Monoclinic Zr2IrPdNi4Si8 from first principles

This crystal was derived from ZrPdNi2Si4 (Pm; itself made from NiSi by substitution) by replacing 50% of the Pd by Ir in an ordered pattern.

Structure relaxed by PBEsol in the program VASP. Relaxed separately: the machine-learned potential PET-OMat-S.

Computing times, on virtual CPUs of a shared server
Method | k-points | One run
PBEsol (VASP) | 6×10×3 | 2.2 min on 6 CPUs
SCAN (VASP) | 6×10×3 | 10 min on 4 CPUs
PET-OMat-S | n/a | under 1 s on 1 CPU
One run is the wall time to compute the 16-atom cell from scratch, at fixed geometry with those k-points, plus any analysis of its bands, orbitals and charges, which differs between methods.

The density of states is a broadened average over interpolated bands, and can be 20% or more from the value at the Fermi level itself. The properties listed below are for a state with no moment on Ni.

Property | PBEsol | PET-OMat-S
Formation energy (eV/atom) | −0.592 | −0.498
Volume per atom (Å³) | 13.99 | 14.34
Bulk modulus (GPa) | n/a | 145
Density of states within 0.4 eV of E_F (states/eV per atom) | 0.35 | n/a

It has no band gap in PBEsol.

At 0 K, PET-OMat-S finds no imaginary vibration in a supercell of 64 atoms. Its PBEsol energy of mixing from ZrPdNi2Si4 and ZrIrNi2Si4 in the Pm structure is −10 meV/atom.

The crystal is monoclinic, Pm (No. 6), with a = 5.366 Å, b = 3.634 Å, c = 11.556 Å, β = 96.7°. Its sites are Si 1b (0.774, 1/2, 0.3276), 1a (0.089, 0, 0.2344), 1b (0.295, 1/2, 0.4485), 1a (0.640, 0, 0.0228), 1b (0.902, 1/2, 0.7820), 1a (0.194, 0, 0.6983), 1b (0.434, 1/2, 0.8913), 1a (0.693, 0, 0.5427); Ni 1a (0.463, 0, 0.3571), 1a (0.994, 0, 0.4232), 1a (0.589, 0, 0.8185), 1b (0.009, 1/2, 0.5881); Zr 1b (0.402, 1/2, 0.1472), 1a (0.104, 0, 0.9463); Ir 1b (0.897, 1/2, 0.1236); Pd 1b (0.521, 1/2, 0.6485).